Relaxed structures: PdNiGe

The amount of In in PdNiGe was varied, by putting it in place of one Pd atom in cells of 24 and 12 atoms. In each cell the atoms and the lattice relaxed.

In substituting for Pd in PdNiGe (P4/nmm), 12.5% In, relaxed in r2SCAN:
{"group": "I4mm", "cell": {"a": 7.404, "c": 12.241}, "sites": [["Ge", "2a", 0, 0, 0.3748], ["Ge", "2a", 0, 0, 0.8868], ["Ge", "4b", 0, 0.5, 0.3763], ["Ge", "8c", 0.236, 0.236, 0.6214], ["In", "2a", 0, 0, 0.1661], ["Ni", "8d", 0, 0.2497, 0.4929], ["Ni", "8d", 0, 0.2546, 0.0066], ["Pd", "2a", 0, 0, 0.6812], ["Pd", "4b", 0, 0.5, 0.1776], ["Pd", "8c", 0.236, 0.236, 0.8251]]}

In substituting for Pd in PdNiGe (P4/nmm), 12.5% In, relaxed in PBEsol:
{"group": "I4mm", "cell": {"a": 7.339, "c": 12.247}, "sites": [["Ge", "2a", 0, 0, 0.3731], ["Ge", "2a", 0, 0, 0.8868], ["Ge", "4b", 0, 0.5, 0.3753], ["Ge", "8c", 0.2355, 0.2355, 0.6223], ["In", "2a", 0, 0, 0.1659], ["Ni", "8d", 0, 0.2491, 0.4926], ["Ni", "8d", 0, 0.2553, 0.0066], ["Pd", "2a", 0, 0, 0.6823], ["Pd", "4b", 0, 0.5, 0.1777], ["Pd", "8c", 0.2364, 0.2364, 0.825]]}

In substituting for Pd in PdNiGe (P4/nmm), 12.5% In, relaxed in r2SCAN+rVV10:
{"group": "I4mm", "cell": {"a": 7.368, "c": 12.214}, "sites": [["Ge", "2a", 0, 0, 0.3743], ["Ge", "2a", 0, 0, 0.8866], ["Ge", "4b", 0, 0.5, 0.376], ["Ge", "8c", 0.2361, 0.2361, 0.6216], ["In", "2a", 0, 0, 0.1661], ["Ni", "8d", 0, 0.2495, 0.493], ["Ni", "8d", 0, 0.2546, 0.0065], ["Pd", "2a", 0, 0, 0.6815], ["Pd", "4b", 0, 0.5, 0.1776], ["Pd", "8c", 0.2365, 0.2365, 0.825]]}

In substituting for Pd in PdNiGe (P4/nmm), 12.5% In, relaxed in HSE06:
{"group": "I4mm", "cell": {"a": 7.355, "c": 12.317}, "sites": [["Ge", "2a", 0, 0, 0.3734], ["Ge", "2a", 0, 0, 0.8886], ["Ge", "4b", 0, 0.5, 0.3774], ["Ge", "8c", 0.2344, 0.2344, 0.6204], ["In", "2a", 0, 0, 0.1667], ["Ni", "8d", 0, 0.2487, 0.4921], ["Ni", "8d", 0, 0.2549, 0.0077], ["Pd", "2a", 0, 0, 0.6833], ["Pd", "4b", 0, 0.5, 0.1804], ["Pd", "8c", 0.2358, 0.2358, 0.8228]]}

In substituting for Pd in PdNiGe (P4/nmm), 25% In, relaxed in r2SCAN:
12
Lattice="-3.7922 3.7922 0 -3.7922 -3.7922 0 3.7922 0 6.0213" pbc="T T T"
Ge -3.792 -1.896 1.45
Ge -3.792 1.896 1.45
In -5.688 0 2.008
Pd -1.896 0 2.1
Pd 0 -1.896 3.975
Pd 0 1.896 3.975
Ge -1.896 0 4.529
Ge 1.896 0 4.622
Ni -1.896 -1.893 6.016
Ni -3.789 0 6.016
Ni -0.003 0 6.016
Ni -1.896 1.893 6.016

In substituting for Pd in PdNiGe (P4/nmm), 25% In, relaxed in PBEsol:
12
Lattice="-3.7563 3.7563 0 -3.7563 -3.7563 0 3.7563 0 6.0269" pbc="T T T"
Ge -3.756 -1.878 1.468
Ge -3.756 1.878 1.468
In -5.634 0 2.013
Pd -1.878 0 2.098
Pd 0 -1.878 3.978
Pd 0 1.878 3.978
Ge -1.878 0 4.52
Ge 1.878 0 4.609
Ni -1.878 -1.876 6.021
Ni -3.755 0 6.021
Ni -0.002 0 6.021
Ni -1.878 1.876 6.021

In substituting for Pd in PdNiGe (P4/nmm), 25% In, relaxed in r2SCAN+rVV10:
12
Lattice="-3.7723 3.7723 0 -3.7723 -3.7723 0 3.7723 0 6.0099" pbc="T T T"
Ge -3.772 -1.886 1.452
Ge -3.772 1.886 1.452
In -5.658 0 2.003
Pd -1.886 0 2.097
Pd 0 -1.886 3.967
Pd 0 1.886 3.967
Ge -1.886 0 4.519
Ge 1.886 0 4.605
Ni -1.886 -1.884 6.005
Ni -3.77 0 6.005
Ni -0.002 0 6.005
Ni -1.886 1.884 6.005

In substituting for Pd in PdNiGe (P4/nmm), 25% In, relaxed in HSE06:
12
Lattice="-3.7831 3.7831 0 -3.7831 -3.7831 0 3.7831 0 6.0226" pbc="T T T"
Ge -3.783 -1.892 1.438
Ge -3.783 1.892 1.438
In -5.675 0 2.016
Pd -1.892 0 2.122
Pd 0 -1.892 3.953
Pd 0 1.892 3.953
Ge -1.892 0 4.54
Ge 1.892 0 4.641
Ni -1.892 -1.888 6.02
Ni -3.78 0 6.02
Ni -0.003 0 6.02
Ni -1.892 1.888 6.02
